Relaxed structures: Ge3N4

One point defect at a time was put into Ge3N4: N vacancy (site 1 of 2); N vacancy (site 2 of 2); Ge vacancy. The perfect cell has 28 atoms. Its lattice was held, and the atoms relaxed.

A neutral Ge vacancy in Ge3N4 (P63/m), 28-atom cell, spin-polarized, relaxed in PBE (GPAW):
27
Lattice="0 0 6.2473 8.1571 0 0 -4.0785 7.0642 0" pbc="T T T"
N -1.124 6.907 0.716
Ge 5.483 1.208 0.794
Ge 2.369 1.612 0.767
N -1.167 2.331 0.776
N 4.065 2.402 0.785
Ge 4.323 4.249 0.808
N 2.558 4.912 0.788
N 5.67 0.209 2.343
N 1.421 1.94 2.343
Ge -0.258 2.773 2.343
N -0.063 4.637 2.343
N 5.11 4.967 2.343
Ge 1.645 5.416 2.343
Ge 5.483 1.208 3.892
Ge 2.369 1.612 3.918
N -1.167 2.331 3.909
N 4.065 2.402 3.901
Ge 4.323 4.249 3.877
N 2.558 4.912 3.898
N -1.124 6.907 3.97
N 5.519 0.193 5.466
N 1.43 2.101 5.466
Ge -0.279 2.822 5.466
N -0.016 4.658 5.466
N 5.131 4.838 5.466
Ge 1.69 5.392 5.466
Ge -1.457 5.85 5.466
